Relaxed structures: LiNbO3

The amount of Ru in LiNbO3 was varied, by putting it in place of one Li atom in cells of 40 and 20 atoms. In each cell the atoms and the lattice relaxed.

LiNbO3 (R3c), relaxed in N12 (VASP):
{"group": "R3c", "cell": {"a": 5.107, "c": 13.808}, "sites": [["Li", "6a", 0, 0, 0], ["Nb", "6a", 0, 0, 0.2818], ["O", "18b", 0.0097, 0.3796, 0.0525]]}

Ru substituting for Li in LiNbO3 (R3c), 12.5% Ru, relaxed in r2SCAN (VASP):
{"group": "R3", "cell": {"a": 10.198, "c": 14.067}, "sites": [["Li", "3a", 0, 0, 0.4914], ["Li", "9b", 0.0088, 0.5042, 0.5012], ["Li", "9b", 0.1602, 0.3347, 0.3324], ["Nb", "3a", 0, 0, 0.2276], ["Nb", "3a", 0, 0, 0.715], ["Nb", "9b", 0.0104, 0.5029, 0.209], ["Nb", "9b", 0.014, 0.5102, 0.7115], ["O", "9b", 0.0007, 0.1929, 0.4475], ["O", "9b", 0.0008, 0.6821, 0.4491], ["O", "9b", 0.0025, 0.1557, 0.122], ["O", "9b", 0.006, 0.3117, 0.9469], ["O", "9b", 0.0139, 0.8535, 0.6111], ["O", "9b", 0.157, 0.6675, 0.612], ["O", "9b", 0.1722, 0.1534, 0.289], ["O", "9b", 0.1723, 0.0225, 0.7769], ["Ru", "3a", 0, 0, 0.0257]]}

Ru substituting for Li in LiNbO3 (R3c), 12.5% Ru, relaxed in PBEsol (Quantum ESPRESSO):
{"group": "R3", "cell": {"a": 10.168, "c": 14.038}, "sites": [["Li", "3a", 0, 0, 0.4902], ["Li", "9b", 0.011, 0.5055, 0.5004], ["Li", "9b", 0.1608, 0.3352, 0.3313], ["Nb", "3a", 0, 0, 0.2291], ["Nb", "3a", 0, 0, 0.7136], ["Nb", "9b", 0.0115, 0.5031, 0.207], ["Nb", "9b", 0.0186, 0.5126, 0.7102], ["O", "9b", 0.0003, 0.1532, 0.1231], ["O", "9b", 0.0007, 0.6822, 0.45], ["O", "9b", 0.0065, 0.3105, 0.9475], ["O", "9b", 0.014, 0.8537, 0.6112], ["O", "9b", 0.1395, 0.472, 0.1149], ["O", "9b", 0.1617, 0.6698, 0.6125], ["O", "9b", 0.1726, 0.0232, 0.7766], ["O", "9b", 0.1734, 0.1535, 0.2904], ["Ru", "3a", 0, 0, 0.0273]]}

Ru substituting for Li in LiNbO3 (R3c), 12.5% Ru, relaxed in N12 (VASP):
{"group": "R3", "cell": {"a": 10.135, "c": 13.991}, "sites": [["Li", "3a", 0, 0, 0.492], ["Li", "9b", 0.0102, 0.5051, 0.5004], ["Li", "9b", 0.1611, 0.3345, 0.3322], ["Nb", "3a", 0, 0, 0.2282], ["Nb", "3a", 0, 0, 0.7153], ["Nb", "9b", 0.0109, 0.5029, 0.2092], ["Nb", "9b", 0.0152, 0.5105, 0.7116], ["O", "9b", 0.0007, 0.1946, 0.4478], ["O", "9b", 0.002, 0.1549, 0.1221], ["O", "9b", 0.0051, 0.3104, 0.9469], ["O", "9b", 0.0145, 0.8539, 0.6109], ["O", "9b", 0.0161, 0.667, 0.1156], ["O", "9b", 0.1579, 0.6681, 0.6121], ["O", "9b", 0.172, 0.0236, 0.7766], ["O", "9b", 0.1721, 0.1521, 0.2893], ["Ru", "3a", 0, 0, 0.0258]]}

Ru substituting for Li in LiNbO3 (R3c), 12.5% Ru, relaxed in WC (SIESTA):
{"group": "R3", "cell": {"a": 10.225, "c": 14.021}, "sites": [["Li", "3a", 0, 0, 0.4918], ["Li", "9b", 0.0108, 0.5053, 0.4999], ["Li", "9b", 0.1607, 0.3346, 0.3314], ["Nb", "3a", 0, 0, 0.2286], ["Nb", "3a", 0, 0, 0.7136], ["Nb", "9b", 0.0106, 0.5032, 0.2073], ["Nb", "9b", 0.0175, 0.5116, 0.7104], ["O", "9b", 0.001, 0.1534, 0.1231], ["O", "9b", 0.0012, 0.6831, 0.45], ["O", "9b", 0.0065, 0.3097, 0.9477], ["O", "9b", 0.0143, 0.8546, 0.6114], ["O", "9b", 0.1388, 0.4716, 0.1149], ["O", "9b", 0.1609, 0.669, 0.6122], ["O", "9b", 0.1733, 0.0244, 0.7768], ["O", "9b", 0.1741, 0.153, 0.2901], ["Ru", "3a", 0, 0, 0.0263]]}

Ru substituting for Li in LiNbO3 (R3c), 25% Ru, relaxed in r2SCAN (VASP):
20
Lattice="-5.1005 0 0 -2.5502 4.4171 0 2.5502 1.4724 -9.4445" pbc="T T T"
O -0.71 1.455 -8.706
O -3.455 3.075 -8.706
O -0.935 4.305 -8.706
Nb 0 2.945 -7.615
Li -2.55 4.417 -6.967
O 0.917 1.656 -6.358
O -1.574 2.795 -6.358
O -4.443 4.383 -6.358
Nb -2.55 1.472 -5.357
Li -5.1 2.945 -4.659
O -0.975 1.327 -4.011
O -3.212 2.909 -4.011
O -6.014 4.598 -4.011
Nb -2.55 4.417 -3.059
Li -2.55 1.472 -2.409
O -4.358 1.459 -1.657
O -1.658 3.045 -1.657
O -4.185 4.33 -1.657
Nb -5.1 2.945 -0.549
Ru -2.55 4.417 -0.352

Ru substituting for Li in LiNbO3 (R3c), 25% Ru, relaxed in PBEsol (Quantum ESPRESSO):
20
Lattice="-5.0684 0 0 -2.5342 4.3894 0 2.5342 1.4631 -9.4613" pbc="T T T"
O -0.734 1.456 -8.729
O -3.428 3.025 -8.729
O -0.906 4.297 -8.729
Nb 0 2.926 -7.616
Li -2.534 4.389 -6.955
O 0.911 1.645 -6.376
O -1.565 2.778 -6.376
O -4.414 4.355 -6.376
Nb -2.534 1.463 -5.348
Li -5.068 2.926 -4.665
O -0.969 1.32 -4.024
O -3.193 2.89 -4.024
O -5.975 4.569 -4.024
Nb -2.534 4.389 -3.047
Li -2.534 1.463 -2.425
O -4.326 1.444 -1.662
O -1.655 3.024 -1.662
O -4.156 4.311 -1.662
Nb -5.068 2.926 -0.532
Ru -2.534 4.389 -0.367

Ru substituting for Li in LiNbO3 (R3c), 25% Ru, relaxed in N12 (VASP):
20
Lattice="-5.0588 0 0 -2.5294 4.3811 0 2.5294 1.4604 -9.4136" pbc="T T T"
O -0.711 1.45 -8.678
O -3.429 3.04 -8.678
O -0.918 4.272 -8.678
Nb 0 2.921 -7.594
Li -2.529 4.381 -6.938
O 0.914 1.647 -6.338
O -1.56 2.765 -6.338
O -4.413 4.349 -6.338
Nb -2.529 1.46 -5.346
Li -5.059 2.921 -4.627
O -0.969 1.308 -4
O -3.178 2.888 -4
O -5.971 4.566 -4
Nb -2.529 4.381 -3.054
Li -2.529 1.46 -2.403
O -4.33 1.443 -1.651
O -1.644 3.028 -1.651
O -4.144 4.291 -1.651
Nb -5.059 2.921 -0.544
Ru -2.529 4.381 -0.351

Ru substituting for Li in LiNbO3 (R3c), 25% Ru, relaxed in WC (SIESTA):
20
Lattice="-5.0987 0 0 -2.5493 4.4156 0 2.5493 1.4719 -9.4458" pbc="T T T"
O -0.732 1.456 -8.709
O -3.445 3.054 -8.709
O -0.922 4.321 -8.709
Nb 0 2.944 -7.608
Li -2.549 4.416 -6.96
O 0.917 1.663 -6.367
O -1.567 2.79 -6.367
O -4.448 4.378 -6.367
Nb -2.549 1.472 -5.343
Li -5.099 2.944 -4.663
O -0.982 1.322 -4.018
O -3.203 2.904 -4.018
O -6.012 4.605 -4.018
Nb -2.549 4.416 -3.043
Li -2.549 1.472 -2.417
O -4.359 1.452 -1.658
O -1.661 3.049 -1.658
O -4.177 4.33 -1.658
Nb -5.099 2.944 -0.536
Ru -2.549 4.416 -0.35
